Tetragonal Sr2YNbO6 from first principles

This crystal was built from Sr2ScVO6 (P4/mmm; itself made from SrTiO3 by substitution) by replacing V by Nb, then replacing Sc by Y.

The geometry is from PBEsol (VASP, 520 eV cutoff) under symmetry constraints. Values from the machine-learned potential SevenNet-l3i5 follow a separate relaxation.

Computing times, on virtual CPUs of a shared server
Method | k-points | One run
PBEsol (VASP) | 8×8×4 | 3.3 min on 1 CPU
SevenNet-l3i5 | n/a | under 1 s on 1 CPU
One run is the wall time to compute the 10-atom cell from scratch, at fixed geometry with those k-points, plus any analysis of its bands, orbitals and charges, which differs between methods.

A machine-learned potential finds that this structure, once disturbed, distorts and gains at least 108 meV per atom.

data_Sr2YNbO6
_symmetry_space_group_name_H-M 'P4/mmm'
_symmetry_Int_Tables_number 123
_cell_length_a 4.174
_cell_length_b 4.174
_cell_length_c 8.295
_cell_angle_alpha 90
_cell_angle_beta 90
_cell_angle_gamma 90
loop_
_atom_site_label
_atom_site_fract_x
_atom_site_fract_y
_atom_site_fract_z
O1 0 0.5 0
O2 0.5 0.5 0.2703
O3 0 0.5 0.5
Y1 0.5 0.5 0
Nb1 0.5 0.5 0.5
Sr1 0 0 0.2275

Y has 6 O at 2.09 to 2.24 Å; Nb has 6 O at 1.91 to 2.09 Å.

Band gap (eV): PBEsol gives 0.24
Formation energy (eV/atom): PBEsol gives −3.037, SevenNet-l3i5 gives −2.878
Volume per atom (Å³): PBEsol gives 14.45, SevenNet-l3i5 gives 15.16

The PBEsol gap is so narrow that the bands may be crossed or inverted.

At 0 K, SevenNet-l3i5 finds it unstable against strain.